Relaxed structures: Pd4Ni3

In Pd4Ni3, the spins of the Ni atoms were started parallel, alternating in sign from one plane of Ni to the next, or absent. Indices refer to the conventional cell of the ordered crystal (R-3m). On the cubic axes of the simpler crystal in which Ni and Pd aren't told apart, (11-20) is of the type {110}. The atoms, the lattice and the sizes of the moments relaxed in each state.

Pd4Ni3 (R-3m), spins ferromagnetic, relaxed in PBEsol (VASP):
{"group": "R-3m", "cell": {"a": 2.665, "c": 44.319}, "sites": [["Ni", "3a", 0, 0, 0], ["Ni", "6c", 0, 0, 0.1458], ["Pd", "6c", 0, 0, 0.2868], ["Pd", "6c", 0, 0, 0.4322]]}

Pd4Ni3 (started in R-3m), spins alternating (11-20) planes, relaxed in PBEsol (VASP):
{"group": "C2/m", "cell": {"a": 4.617, "b": 2.666, "c": 14.798, "beta": 95.99}, "sites": [["Ni", "2a", 0, 0, 0], ["Ni", "4i", 0.1447, 0, 0.4379], ["Pd", "4i", 0.0681, 0.5, 0.7027], ["Pd", "4i", 0.2137, 0.5, 0.1399]]}

Pd4Ni3 (R-3m), no spin, relaxed in PBEsol (VASP):
{"group": "R-3m", "cell": {"a": 2.666, "c": 44.046}, "sites": [["Ni", "3a", 0, 0, 0], ["Ni", "6c", 0, 0, 0.146], ["Pd", "6c", 0, 0, 0.2867], ["Pd", "6c", 0, 0, 0.4324]]}
